Computed properties of BaAlSiF (P4/nmm)

The starting structure is a calculated one from the Alexandria database (agm005202865).

Structure relaxed by r2SCAN in our DFT code. Relaxed separately: PBEsol (our DFT code) and the machine-learned potential SevenNet-l3i5.

Computing times, on virtual CPUs of a shared AMD EPYC server
Method | k-points | One run
r2SCAN (our DFT code) | 6×6×3 | 24 s on 1 CPU
r2SCAN (VASP) | 6×6×3 | not given
PBEsol (our DFT code) | 6×6×3 | 16 s on 1 CPU
r2SCAN-L (VASP) | 6×6×3 | not given
r2SCAN+D4+SOC (our DFT code) | 6×6×3 | 58 s on 1 CPU
HISS (our DFT code) | 4×4×2 | 45 s on 1 CPU
SevenNet-l3i5 | n/a | under 1 s on 1 CPU
One run is the wall time to compute the 8-atom cell from scratch, at fixed geometry with those k-points, plus any analysis of its bands, orbitals and charges, which differs between methods.

Tetragonal, P4/nmm (No. 129, origin choice 1), with a = 4.209 Å, c = 9.846 Å
F 2b (0, 0, 1/2)
Al 2a (0, 0, 0)
Si 2c (0, 1/2, 0.149)
Ba 2c (1/2, 0, 0.340)

Ba has 4 F at 2.63 Å.

Formation energy (eV/atom): r2SCAN gives −1.815, PBEsol gives −1.673, SevenNet-l3i5 gives −1.660
Volume per atom (Å³): r2SCAN gives 21.81, PBEsol gives 21.12, SevenNet-l3i5 gives 22.05
Bulk modulus (GPa): PBEsol gives 54, SevenNet-l3i5 gives 49
Shear modulus (GPa): PBEsol gives 29, SevenNet-l3i5 gives 19
Debye temperature from elasticity (K): PBEsol gives 315, SevenNet-l3i5 gives 257
Highest TO phonon at Γ (cm⁻¹): PBEsol gives 377, SevenNet-l3i5 gives 309

It has no band gap in r2SCAN.

At 0 K, PBEsol finds no imaginary vibration at the zone centre.